Magnetic moments of Co2Zn2In2O7 (P63/mmc)

The starting structure is that of Zn4InGaO7 (P63/mmc), with the Zn on one of its sites replaced by Co, and Ga replaced by In.

VASP relaxed the atoms and the lattice in PBE+U, with PBE PAW potentials (O, Co, Zn, In_d), a 520 eV cutoff, Gaussian smearing of 0.05 eV, U = 3.32 eV on Co d and 8×8×1 k-points along the computed cell's own vectors. r2SCAN was run once at that geometry, with no U, from the same starting spins. The spins are collinear and spin–orbit coupling is left out, so no moment has an orbital part. An atom's moment is the part within a sphere round it, so the atoms' moments needn't add up to the cell's. In a test, such moments on V to Ni lay typically 0.2 to 0.4 μB from measured ordered moments. In a test, a search of spin orders like the one below ended with antiparallel spins for three in four known antiferromagnets, and with parallel ones for seven in eight ferromagnets.

Computing times, on virtual CPUs of a shared Intel Xeon server
Method | k-points | Work | Runs | Total CPU time
PBE+U (VASP) | 8×8×1 | 1 cell of 26 atoms, relaxed | 6 | 4.2 h
r2SCAN (VASP) | 8×8×1 | 1 cell of 26 atoms, fixed geometry | 1 | 2.7 h
A total includes any relaxation, mostly from another method's geometry, and further runs for band edges, spin states, other properties or references, whose cells and meshes can differ.

The PBE+U formation energy is against the pure elements, each relaxed by the same method but with no U on Co. It includes the fitted corrections of Wang et al. (2021) that the Materials Project uses: −0.687 eV for each O and −1.638 eV for each Co. In a test on known compounds, such values lay typically 0.05 eV per atom from measured enthalpies, and over 0.18 in one case of ten. It doesn't show whether the crystal is stable against other compounds.

The crystal is hexagonal (P63/mmc). Its 26-atom cell in extended XYZ format, in Å:
26
Lattice="3.4436 0 0 -1.7218 2.9823 0 0 0 33.2859" pbc="T T T"
O 0 1.988 32.238
O 1.722 0.994 1.048
O 1.722 0.994 15.595
O 0 1.988 17.691
O 0 0 29.691
O 0 0 3.595
O 0 0 13.048
O 0 0 20.238
O 0 1.988 27.17
O 1.722 0.994 6.116
O 1.722 0.994 10.527
O 0 1.988 22.759
O 0 0 24.964
O 0 0 8.321
Co 0 0 27.708
Co 0 0 5.578
Co 0 0 11.065
Co 0 0 22.221
Zn 0 1.988 30.255
Zn 1.722 0.994 3.031
Zn 1.722 0.994 13.612
Zn 0 1.988 19.674
In 0 1.988 24.964
In 1.722 0.994 8.321
In 0 0 0
In 0 0 16.643

Spin moments in μB, in the same order of atoms:
PBE+U: 0.00 0.00 0.00 0.00 0.05 0.05 −0.05 −0.05 0.11 0.11 −0.11 −0.11 0.00 0.00 2.71 2.71 −2.71 −2.71 0.00 0.00 0.00 0.00 0.00 0.00 0.00 0.00
r2SCAN: 0.00 0.00 0.00 0.00 0.07 0.07 −0.07 −0.07 0.15 0.15 −0.15 −0.15 0.00 0.00 2.66 2.66 −2.66 −2.66 0.00 0.00 0.00 0.00 0.00 0.00 0.00 0.00

Net spin moment of the 26-atom cell: PBE+U gives 0.00 μB, r2SCAN gives 0.00 μB
Formation energy: PBE+U gives −1.645 eV/atom
Volume: PBE+U gives 13.15 Å³ per atom

In PBE+U the state given has antiparallel spins that cancel, and a gap at the computed k-points. Its spins started with sizes of 4 μB on Co. The crystal was first relaxed from a start with parallel spins, and two other patterns of signs were then tried at that geometry. The lower lay 2 meV per atom of Co below the first state, so it was relaxed in its turn and is the one given. The first had parallel spins, with a net moment of 12.00 μB for this cell. So small a difference leaves the true order open. The relaxation kept the symmetry of the atoms and their starting spins. Any distortions of under 0.02 Å were then averaged out.